Trigonal PbHgSe2 from first principles

This crystal was derived from SnHgS2 (P3m1) by replacing Sn by Pb, then replacing S by Se, then relaxing it anew from a structure of space group P-3m1.

The geometry is from r2SCAN (VASP, 450 eV cutoff) under symmetry constraints. Single-point runs followed with RPA@r2SCAN (VASP). Values from PBEsol (GPAW) and the machine-learned potential PET-OMAD-S follow a separate relaxation.

Computing times, on virtual CPUs of a shared AMD EPYC server
Method | k-points | One run
r2SCAN (VASP) | 9×9×3 | not given
r2SCAN (GPAW) | 9×9×3 | 1.8 min on 4 CPUs
PBEsol (GPAW) | 9×9×3 | 70 s on 2 CPUs
SCAN (VASP) | 9×9×3 | not given
mTASK (VASP) | 9×9×3 | not given
HSE06 (VASP) | 10×10×4 | not given
RPA@r2SCAN (VASP) | n/a | not given
PET-OMAD-S | n/a | under 1 s on 1 CPU
One run is the wall time to compute the 4-atom cell from scratch, at fixed geometry with those k-points, plus any analysis of its bands, orbitals and charges, which differs between methods. HSE06 (VASP) takes its exact exchange from every second k-point along each axis. The RPA's time for a cell covers about twenty starts of its program, on the primitive cell and several k-meshes, which count as one run.

An atom moved by 0.8 Å as the cell relaxed, so its bonds may not be those that it was built with. The cell's proportions changed by 55% as it relaxed. A machine-learned potential finds that this structure, once disturbed, distorts and gains at least 54 meV per atom. The RPA's numerical error is about 5 meV per atom in a crystal with a clear gap and 15 in one without, or at times three times that, so it doesn't resolve smaller differences.

Formation energy (eV/atom): r2SCAN gives −0.340, PBEsol gives −0.286, RPA@r2SCAN gives −0.311, PET-OMAD-S gives −0.273
Volume per atom (Å³): r2SCAN gives 26.89, PBEsol gives 25.94, PET-OMAD-S gives 25.74

It has no band gap in r2SCAN.

At 0 K, PET-OMAD-S finds it unstable against strain. In r2SCAN another structure, of space group Pnma, lies 84 meV/atom lower. In RPA@r2SCAN (VASP), at the r2SCAN geometry, another structure, of space group P3m1, lies 64 meV/atom lower.

data_PbHgSe2
_symmetry_space_group_name_H-M 'P-3m1'
_symmetry_Int_Tables_number 164
_cell_length_a 4.19
_cell_length_b 4.19
_cell_length_c 7.075
_cell_angle_alpha 90
_cell_angle_beta 90
_cell_angle_gamma 120
loop_
_atom_site_label
_atom_site_fract_x
_atom_site_fract_y
_atom_site_fract_z
Se1 0.3333 0.6667 0.2295
Pb1 0 0 0.5
Hg1 0 0 0